Relaxed structures: InScN2

One point defect at a time was put into InScN2: Sc vacancy; In-on-Sc antisite; In vacancy. The perfect cell has 32 atoms. Its lattice was held, and the atoms relaxed.

A neutral Sc vacancy in InScN2 (Pmc21), 32-atom cell, spin-polarized, relaxed in r2SCAN (VASP):
31
Lattice="0 6.1276 5.5135 0 -6.1276 5.5135 7.1099 0 5.5135" pbc="T T T"
Sc 0 -2.013 2.739
In 1.727 1.061 2.899
N 1.783 -1.054 3.353
N 0 2.093 3.613
In 1.823 -1.054 5.507
In 5.336 -1.053 5.527
Sc 3.54 2.063 5.515
Sc 0 1.994 5.832
N 1.864 1.006 6.076
N 0 4.082 6.137
N 3.571 -2.096 6.198
N 1.956 -5.193 6.263
N 0 -1.834 6.332
N 5.154 0.935 6.263
Sc 3.562 -2.02 8.294
In 1.806 1.022 8.287
N 0 2.099 8.329
Sc 3.548 4.108 8.294
In 5.383 1.061 8.413
Sc 0 -2.061 8.458
N 3.554 -4.017 8.944
N 5.327 -1.054 8.866
N 1.791 -1.046 8.881
N 3.556 2.111 8.944
N 5.318 5.082 8.881
In 1.774 -1.053 11.04
In 5.287 -1.054 11.02
Sc 3.57 2.063 11.028
N 5.246 1.006 11.59
N 3.539 -2.096 11.712
In 5.304 1.022 13.8

A neutral Sc vacancy in InScN2 (Pmc21), 32-atom cell, spin-polarized, relaxed in PBEsol (VASP):
31
Lattice="0 6.1007 5.4748 0 -6.1007 5.4748 7.0794 0 5.4748" pbc="T T T"
Sc 0 -1.971 2.817
In 1.731 1.072 2.778
N 1.787 -1.015 3.329
N 0 2.089 3.52
In 5.338 -1.076 5.502
In 1.807 -1.03 5.486
Sc 3.526 2.042 5.495
Sc 0 1.987 5.624
N 5.15 0.929 6.132
N 1.804 1.038 6.088
N 3.547 -2.09 6.159
N 0 -1.891 6.19
N 0 3.996 6.203
Sc 3.543 -2.002 8.244
Sc 3.537 4.098 8.244
Sc 0 -2.054 8.261
In 1.802 1.011 8.282
In 5.349 1.072 8.253
N 0 2.088 8.572
N 1.761 -1.066 8.813
N 5.293 -1.015 8.804
N 5.319 5.035 8.813
N 3.527 -3.989 8.887
N 3.552 2.112 8.887
In 1.742 -1.076 10.977
In 5.272 -1.03 10.96
Sc 3.553 2.042 10.969
N 3.532 -2.09 11.634
N 1.929 0.929 11.606
N 5.275 1.038 11.563
In 5.278 1.011 13.757

A neutral In-on-Sc antisite in InScN2 (Pmc21), 32-atom cell, relaxed in r2SCAN (VASP):
32
Lattice="0 6.1276 5.5135 0 -6.1276 5.5135 7.1099 0 5.5135" pbc="T T T"
Sc 0 -2.014 2.783
In 1.774 1.042 2.814
N 1.778 -1.048 3.367
N 0 2.097 3.472
In 0 -4.098 5.533
In 1.784 -1.039 5.547
In 5.331 -1.044 5.549
Sc 0 2.019 5.573
Sc 3.556 2.03 5.555
N 1.804 -5.1 6.149
N 1.787 1.042 6.111
N 5.305 1.027 6.149
N 0 -2.052 6.231
N 3.555 -2.1 6.207
N 0 4.031 6.195
Sc 0 -2.028 8.333
Sc 3.556 -2.025 8.314
In 1.791 1.031 8.289
In 5.336 1.042 8.328
Sc 3.554 4.103 8.314
N 1.781 -1.044 8.883
N 5.332 -1.048 8.88
N 0 2.095 8.871
N 5.329 5.084 8.883
N 3.559 -4.026 8.963
N 3.551 2.101 8.963
In 1.779 -1.044 11.063
In 5.326 -1.039 11.06
Sc 3.554 2.03 11.068
N 5.322 1.042 11.625
N 3.555 -2.1 11.72
In 5.319 1.031 13.802

A neutral In-on-Sc antisite in InScN2 (Pmc21), 32-atom cell, relaxed in PBEsol (VASP):
32
Lattice="0 6.1007 5.4748 0 -6.1007 5.4748 7.0794 0 5.4748" pbc="T T T"
Sc 0 -2.001 2.761
In 1.766 1.042 2.8
N 1.77 -1.044 3.336
N 0 2.095 3.452
In 0 -4.082 5.496
In 1.776 -1.04 5.509
In 5.307 -1.044 5.512
Sc 0 2.006 5.537
Sc 3.54 2.019 5.517
N 1.8 -5.079 6.103
N 1.78 1.037 6.06
N 5.279 1.021 6.103
N 3.539 -2.099 6.165
N 0 -2.046 6.195
N 0 4.004 6.15
In 1.784 1.03 8.23
Sc 0 -2.016 8.283
Sc 3.541 -2.013 8.258
In 5.313 1.042 8.275
Sc 3.539 4.088 8.258
N 1.774 -1.038 8.815
N 5.309 -1.044 8.811
N 0 2.095 8.802
N 5.305 5.062 8.815
N 3.545 -4 8.902
N 3.535 2.101 8.902
In 1.773 -1.044 10.987
In 5.303 -1.04 10.984
Sc 3.539 2.019 10.992
N 5.299 1.037 11.535
N 3.54 -2.099 11.64
In 5.295 1.03 13.705

A neutral In vacancy in InScN2 (Pmc21), 32-atom cell, spin-polarized, relaxed in r2SCAN (VASP):
31
Lattice="0 6.1276 5.5135 0 -6.1276 5.5135 7.1099 0 5.5135" pbc="T T T"
N 1.777 -1.241 3.429
In 5.341 -1.047 5.535
Sc 0.025 1.997 5.541
Sc 3.53 1.997 5.541
In 1.777 -0.993 5.567
N 5.308 1.031 6.111
N 0.001 -2.074 6.196
N 3.554 -2.074 6.196
N 1.777 1.056 6.195
Sc 0.028 -1.99 8.295
Sc 3.527 -1.99 8.295
Sc 7.052 -2.041 8.299
In 5.321 1.016 8.279
Sc 3.613 4.086 8.299
In 1.777 1.072 8.385
N 1.777 -1.015 8.913
N 5.304 -1.042 8.874
N 5.361 5.085 8.874
N 3.698 -3.949 8.97
N 3.584 2.113 8.986
N 6.967 2.178 8.97
In 5.324 -1.047 11.048
Sc 7.08 -4.086 11.099
In 1.777 -1.071 11.111
Sc 3.585 2.042 11.099
N 1.777 1.034 11.43
N 5.357 1.031 11.625
N 3.566 -2.128 11.714
N 7.098 3.999 11.714
In 5.344 1.016 13.793
N 7.081 2.113 14.5

A neutral In vacancy in InScN2 (Pmc21), 32-atom cell, spin-polarized, relaxed in PBEsol (VASP):
31
Lattice="0 6.1007 5.4748 0 -6.1007 5.4748 7.0794 0 5.4748" pbc="T T T"
N 1.77 -1.239 3.398
In 1.77 -0.992 5.519
In 5.317 -1.05 5.501
Sc 0.023 1.985 5.505
Sc 3.516 1.985 5.505
N 5.289 1.024 6.063
N 0.002 -2.075 6.156
N 3.537 -2.075 6.156
N 1.77 1.049 6.161
Sc 0.023 -1.983 8.246
Sc 3.516 -1.983 8.246
Sc 7.034 -2.025 8.247
In 5.317 1.02 8.224
Sc 3.585 4.076 8.247
In 1.77 1.072 8.349
N 1.77 -1.014 8.848
N 5.285 -1.035 8.807
N 5.334 5.066 8.807
N 3.675 -3.92 8.918
N 3.58 2.111 8.917
N 6.944 2.181 8.918
Sc 7.048 -4.071 11.012
In 1.77 -1.069 11.044
In 5.302 -1.05 10.975
Sc 3.571 2.03 11.012
N 1.77 1.032 11.29
N 5.33 1.024 11.538
N 3.551 -2.127 11.633
N 7.068 3.974 11.633
In 5.303 1.02 13.699
N 7.039 2.111 14.392
